Relaxed structures: InAl5N6

Biaxial strain was applied to InAl5N6 in the (0001) plane. Positive strain is tensile. Indices refer to the conventional cell of the ordered crystal (P3m1). The atoms and the rest of the lattice relaxed, so that the only stress is the imposed one.

InAl5N6 (P3m1), -0.8% biaxial strain in the (0001) plane, relaxed in LDA (GPAW):
{"group": "P3m1", "cell": {"a": 3.126, "c": 15.419}, "sites": [["Al", "1a", 0, 0, 0.1597], ["Al", "1a", 0, 0, 0.839], ["Al", "1c", "2/3", "1/3", 0.32], ["Al", "1c", "2/3", "1/3", 0.679], ["Al", "1c", "2/3", "1/3", 0.9994], ["In", "1a", 0, 0, 0.4972], ["N", "1a", 0, 0, 0.0377], ["N", "1a", 0, 0, 0.3574], ["N", "1a", 0, 0, 0.717], ["N", "1c", "2/3", "1/3", 0.1979], ["N", "1c", "2/3", "1/3", 0.5583], ["N", "1c", "2/3", "1/3", 0.8774]]}

InAl5N6 (P3m1), -1.6% biaxial strain in the (0001) plane, relaxed in LDA (GPAW):
{"group": "P3m1", "cell": {"a": 3.101, "c": 15.489}, "sites": [["Al", "1a", 0, 0, 0.1593], ["Al", "1a", 0, 0, 0.8387], ["Al", "1c", "2/3", "1/3", 0.3197], ["Al", "1c", "2/3", "1/3", 0.6787], ["Al", "1c", "2/3", "1/3", 0.999], ["In", "1a", 0, 0, 0.4965], ["N", "1a", 0, 0, 0.0381], ["N", "1a", 0, 0, 0.3578], ["N", "1a", 0, 0, 0.7174], ["N", "1c", "2/3", "1/3", 0.1983], ["N", "1c", "2/3", "1/3", 0.5587], ["N", "1c", "2/3", "1/3", 0.8777]]}

InAl5N6 (P3m1), -2.4% biaxial strain in the (0001) plane, relaxed in LDA (GPAW):
{"group": "P3m1", "cell": {"a": 3.076, "c": 15.558}, "sites": [["Al", "1a", 0, 0, 0.159], ["Al", "1a", 0, 0, 0.8384], ["Al", "1c", "2/3", "1/3", 0.3194], ["Al", "1c", "2/3", "1/3", 0.6783], ["Al", "1c", "2/3", "1/3", 0.9987], ["In", "1a", 0, 0, 0.4959], ["N", "1a", 0, 0, 0.0384], ["N", "1a", 0, 0, 0.3581], ["N", "1a", 0, 0, 0.7178], ["N", "1c", "2/3", "1/3", 0.1987], ["N", "1c", "2/3", "1/3", 0.5592], ["N", "1c", "2/3", "1/3", 0.8781]]}

InAl5N6 (P3m1), -2.4% biaxial strain in the (0001) plane, other dimensions held, relaxed in LDA (GPAW):
{"group": "P3m1", "cell": {"a": 3.076, "c": 15.353}, "sites": [["Al", "1a", 0, 0, 0.1593], ["Al", "1a", 0, 0, 0.8388], ["Al", "1c", "2/3", "1/3", 0.3196], ["Al", "1c", "2/3", "1/3", 0.6789], ["Al", "1c", "2/3", "1/3", 0.9991], ["In", "1a", 0, 0, 0.4961], ["N", "1a", 0, 0, 0.038], ["N", "1a", 0, 0, 0.3576], ["N", "1a", 0, 0, 0.7175], ["N", "1c", "2/3", "1/3", 0.1982], ["N", "1c", "2/3", "1/3", 0.559], ["N", "1c", "2/3", "1/3", 0.8778]]}
